Relaxed structures: Ge3S5Se

In Ge3S5Se, every Ge atom was replaced by Ti, V or Mo. Each began in the structure of Ge3S5Se, and the atoms and the lattice relaxed within its symmetry.

Ge3S5Se (Cm), relaxed in r2SCAN+rVV10:
{"group": "Cm", "cell": {"a": 13.331, "b": 3.444, "c": 8.428, "beta": 108.49}, "sites": [["Ge", "2a", 0.1679, 0.5, 0.335], ["Ge", "2a", 0.3348, 0, 0.6662], ["Ge", "2a", 0.4998, 0.5, 0.9965], ["S", "2a", 0.1329, 0.5, 0.0343], ["S", "2a", 0.2037, 0.5, 0.6338], ["S", "2a", 0.2995, 0, 0.3662], ["S", "2a", 0.3669, 0, 0.9607], ["S", "2a", 0.4679, 0.5, 0.6999], ["Se", "2a", 0.0266, 0, 0.3074]]}

Ti3S5Se (Cm), relaxed in r2SCAN+rVV10:
{"group": "Cm", "cell": {"a": 13.068, "b": 3.431, "c": 8.323, "beta": 107.34}, "sites": [["S", "2a", 0.0299, 0, 0.3046], ["S", "2a", 0.135, 0.5, 0.0328], ["S", "2a", 0.1976, 0.5, 0.6358], ["S", "2a", 0.3006, 0, 0.363], ["S", "2a", 0.3633, 0, 0.9682], ["Se", "2a", 0.4785, 0.5, 0.6906], ["Ti", "2a", 0.1661, 0.5, 0.3323], ["Ti", "2a", 0.3299, 0, 0.6663], ["Ti", "2a", 0.4991, 0.5, 0.0063]]}

V3S5Se (Cm), relaxed in rVV10:
{"group": "Cm", "cell": {"a": 12.828, "b": 3.244, "c": 8.229, "beta": 109.1}, "sites": [["S", "2a", 0.1263, 0.5, 0.0455], ["S", "2a", 0.1958, 0.5, 0.6455], ["S", "2a", 0.3159, 0, 0.3628], ["S", "2a", 0.3511, 0, 0.9651], ["S", "2a", 0.4761, 0.5, 0.6846], ["Se", "2a", 0.0268, 0, 0.3003], ["V", "2a", 0.1907, 0.5, 0.369], ["V", "2a", 0.3368, 0, 0.6658], ["V", "2a", 0.4805, 0.5, 0.9614]]}

Mo3S5Se (Cm), unstable to distortion according to a learned potential, relaxed in r2SCAN+rVV10:
{"group": "Cm", "cell": {"a": 13.38, "b": 3.24, "c": 8.425, "beta": 113.01}, "sites": [["Mo", "2a", 0.1461, 0.5, 0.2962], ["Mo", "2a", 0.3575, 0, 0.7037], ["Mo", "2a", 0.4992, 0.5, 0.9953], ["S", "2a", 0.1438, 0.5, 0.022], ["S", "2a", 0.2078, 0.5, 0.6228], ["S", "2a", 0.2944, 0, 0.3776], ["S", "2a", 0.3566, 0, 0.9753], ["S", "2a", 0.4865, 0.5, 0.6969], ["Se", "2a", 0.0081, 0, 0.3102]]}

Mo3S5Se (Cm), unstable to distortion according to a learned potential, relaxed in rVV10:
{"group": "Cm", "cell": {"a": 13.364, "b": 3.283, "c": 8.476, "beta": 112.16}, "sites": [["Mo", "2a", 0.146, 0.5, 0.2958], ["Mo", "2a", 0.3576, 0, 0.7037], ["Mo", "2a", 0.4996, 0.5, 0.9954], ["S", "2a", 0.1457, 0.5, 0.0207], ["S", "2a", 0.2066, 0.5, 0.6235], ["S", "2a", 0.2956, 0, 0.3767], ["S", "2a", 0.3551, 0, 0.9765], ["S", "2a", 0.4883, 0.5, 0.6958], ["Se", "2a", 0.0057, 0, 0.3119]]}

Ti3S5Se (Cm), held on the lattice of Ge3S5Se, relaxed in r2SCAN+rVV10:
{"group": "Cm", "cell": {"a": 13.33, "b": 3.446, "c": 8.424, "beta": 108.47}, "sites": [["S", "2a", 0.1345, 0.5, 0.0337], ["S", "2a", 0.2017, 0.5, 0.6353], ["S", "2a", 0.3003, 0, 0.3657], ["S", "2a", 0.3671, 0, 0.9654], ["S", "2a", 0.4681, 0.5, 0.6971], ["Se", "2a", 0.0236, 0, 0.3078], ["Ti", "2a", 0.0007, 0, 0.9938], ["Ti", "2a", 0.1699, 0.5, 0.3338], ["Ti", "2a", 0.3341, 0, 0.6674]]}

Ti3S5Se (Cm), held on the lattice of Ge3S5Se, relaxed in rVV10:
{"group": "Cm", "cell": {"a": 13.226, "b": 3.527, "c": 8.444, "beta": 106.37}, "sites": [["S", "2a", 0.0312, 0, 0.3047], ["S", "2a", 0.1335, 0.5, 0.0322], ["S", "2a", 0.1987, 0.5, 0.6348], ["S", "2a", 0.2996, 0, 0.3629], ["S", "2a", 0.3641, 0, 0.9681], ["Se", "2a", 0.4781, 0.5, 0.6906], ["Ti", "2a", 0.1671, 0.5, 0.3303], ["Ti", "2a", 0.329, 0, 0.6675], ["Ti", "2a", 0.4986, 0.5, 0.0089]]}
